Relaxed structures: KInS

In KInS, one S atom in 12 was replaced by As or Se. All runs used one cell of 36 atoms, in which the atoms and the lattice relaxed.

KInS (Cmcm), relaxed in r2SCAN:
{"group": "Cmcm", "cell": {"a": 3.954, "b": 14.888, "c": 6.065}, "sites": [["In", "4c", 0, 0.4644, 0.75], ["K", "4c", 0, 0.1832, 0.75], ["S", "4c", 0, 0.1492, 0.25]]}

KInS (Cmcm), relaxed in PBEsol:
{"group": "Cmcm", "cell": {"a": 3.925, "b": 14.754, "c": 5.983}, "sites": [["In", "4c", 0, 0.465, 0.75], ["K", "4c", 0, 0.1833, 0.75], ["S", "4c", 0, 0.1494, 0.25]]}

KInS (Cmcm), relaxed in r2SCAN+D3(BJ)-ATM:
{"group": "Cmcm", "cell": {"a": 3.931, "b": 14.765, "c": 6.009}, "sites": [["In", "4c", 0, 0.4647, 0.75], ["K", "4c", 0, 0.1826, 0.75], ["S", "4c", 0, 0.1496, 0.25]]}

As substituting for S in KInS (Cmcm), 1 in 12, relaxed in r2SCAN:
{"group": "Imm2", "cell": {"a": 11.946, "b": 12.082, "c": 14.989}, "sites": [["As", "2a", 0, 0, 0.8197], ["In", "2a", 0, 0, 0.2029], ["In", "2b", 0, 0.5, 0.2018], ["In", "4c", 0.1663, 0, 0.7088], ["In", "4c", 0.1677, 0.5, 0.703], ["In", "4d", 0, 0.2503, 0.1284], ["In", "8e", 0.1693, 0.2465, 0.6284], ["K", "2a", 0, 0, 0.4848], ["K", "2b", 0, 0.5, 0.484], ["K", "4c", 0.1672, 0.5, 0.9839], ["K", "4c", 0.1722, 0, 0.9855], ["K", "4d", 0, 0.2557, 0.8505], ["K", "8e", 0.1674, 0.2507, 0.3496], ["S", "2b", 0, 0.5, 0.8139], ["S", "4c", 0.1619, 0.5, 0.3153], ["S", "4c", 0.1661, 0, 0.3157], ["S", "4d", 0, 0.2494, 0.5181], ["S", "8e", 0.1656, 0.2503, 0.0157]]}

As substituting for S in KInS (Cmcm), 1 in 12, relaxed in PBEsol:
{"group": "Imm2", "cell": {"a": 11.872, "b": 11.923, "c": 14.843}, "sites": [["As", "2a", 0, 0, 0.8199], ["In", "2a", 0, 0, 0.2027], ["In", "2b", 0, 0.5, 0.2014], ["In", "4c", 0.1668, 0, 0.7078], ["In", "4c", 0.1678, 0.5, 0.7021], ["In", "4d", 0, 0.2501, 0.1285], ["In", "8e", 0.1694, 0.2464, 0.6292], ["K", "2a", 0, 0, 0.4851], ["K", "2b", 0, 0.5, 0.4841], ["K", "4c", 0.1673, 0.5, 0.9838], ["K", "4c", 0.1719, 0, 0.9855], ["K", "4d", 0, 0.2558, 0.8504], ["K", "8e", 0.1674, 0.2506, 0.3498], ["S", "2b", 0, 0.5, 0.8138], ["S", "4c", 0.162, 0.5, 0.3156], ["S", "4c", 0.1661, 0, 0.3159], ["S", "4d", 0, 0.2495, 0.5182], ["S", "8e", 0.1654, 0.2502, 0.0153]]}

As substituting for S in KInS (Cmcm), 1 in 12, relaxed in r2SCAN+D3(BJ)-ATM:
{"group": "Imm2", "cell": {"a": 11.886, "b": 12.006, "c": 14.842}, "sites": [["As", "2a", 0, 0, 0.8206], ["In", "2a", 0, 0, 0.2027], ["In", "2b", 0, 0.5, 0.2016], ["In", "4c", 0.1662, 0, 0.7084], ["In", "4c", 0.1676, 0.5, 0.7025], ["In", "4d", 0, 0.2501, 0.1284], ["In", "8e", 0.1692, 0.2466, 0.6289], ["K", "2a", 0, 0, 0.4859], ["K", "2b", 0, 0.5, 0.4848], ["K", "4c", 0.1673, 0.5, 0.9845], ["K", "4c", 0.1727, 0, 0.9863], ["K", "4d", 0, 0.2556, 0.8494], ["K", "8e", 0.1673, 0.2507, 0.3489], ["S", "2b", 0, 0.5, 0.8145], ["S", "4c", 0.1619, 0.5, 0.3159], ["S", "4c", 0.1661, 0, 0.3162], ["S", "4d", 0, 0.2495, 0.5176], ["S", "8e", 0.1656, 0.2502, 0.0151]]}

Se substituting for S in KInS (Cmcm), 1 in 12, relaxed in r2SCAN:
{"group": "Imm2", "cell": {"a": 11.911, "b": 12.169, "c": 14.915}, "sites": [["In", "2a", 0, 0, 0.204], ["In", "2b", 0, 0.5, 0.2037], ["In", "4c", 0.169, 0.5, 0.7014], ["In", "4c", 0.1755, 0, 0.6988], ["In", "4d", 0, 0.25, 0.1289], ["In", "8e", 0.1694, 0.2497, 0.6316], ["K", "2a", 0, 0, 0.4858], ["K", "2b", 0, 0.5, 0.4859], ["K", "4c", 0.1656, 0.5, 0.9816], ["K", "4c", 0.1697, 0, 0.9854], ["K", "4d", 0, 0.254, 0.8491], ["K", "8e", 0.1659, 0.2501, 0.3509], ["S", "2b", 0, 0.5, 0.8126], ["S", "4c", 0.1641, 0.5, 0.3172], ["S", "4c", 0.1658, 0, 0.3168], ["S", "4d", 0, 0.2498, 0.5204], ["S", "8e", 0.1657, 0.2501, 0.0161], ["Se", "2a", 0, 0, 0.8143]]}

Se substituting for S in KInS (Cmcm), 1 in 12, relaxed in PBEsol:
{"group": "Imm2", "cell": {"a": 11.825, "b": 11.992, "c": 14.78}, "sites": [["In", "2a", 0, 0, 0.204], ["In", "2b", 0, 0.5, 0.2037], ["In", "4c", 0.1709, 0.5, 0.7004], ["In", "4c", 0.178, 0, 0.6976], ["In", "4d", 0, 0.2501, 0.129], ["In", "8e", 0.1712, 0.2497, 0.6326], ["K", "2a", 0, 0, 0.4872], ["K", "2b", 0, 0.5, 0.4872], ["K", "4c", 0.165, 0.5, 0.9807], ["K", "4c", 0.1686, 0, 0.9845], ["K", "4d", 0, 0.254, 0.848], ["K", "8e", 0.1652, 0.2501, 0.3519], ["S", "2b", 0, 0.5, 0.8108], ["S", "4c", 0.1635, 0.5, 0.3184], ["S", "4c", 0.1652, 0, 0.3178], ["S", "4d", 0, 0.2498, 0.5222], ["S", "8e", 0.165, 0.2501, 0.0151], ["Se", "2a", 0, 0, 0.8118]]}

Se substituting for S in KInS (Cmcm), 1 in 12, relaxed in r2SCAN+D3(BJ)-ATM:
{"group": "Imm2", "cell": {"a": 11.841, "b": 12.072, "c": 14.793}, "sites": [["In", "2a", 0, 0, 0.2041], ["In", "2b", 0, 0.5, 0.2038], ["In", "4c", 0.1701, 0.5, 0.7008], ["In", "4c", 0.1765, 0, 0.6982], ["In", "4d", 0, 0.25, 0.1288], ["In", "8e", 0.1705, 0.2498, 0.6322], ["K", "2a", 0, 0, 0.4873], ["K", "2b", 0, 0.5, 0.4873], ["K", "4c", 0.165, 0.5, 0.9816], ["K", "4c", 0.1693, 0, 0.9855], ["K", "4d", 0, 0.254, 0.8477], ["K", "8e", 0.1653, 0.2501, 0.3509], ["S", "2b", 0, 0.5, 0.8118], ["S", "4c", 0.1637, 0.5, 0.3182], ["S", "4c", 0.1654, 0, 0.3178], ["S", "4d", 0, 0.2498, 0.5211], ["S", "8e", 0.1653, 0.2501, 0.0151], ["Se", "2a", 0, 0, 0.8136]]}
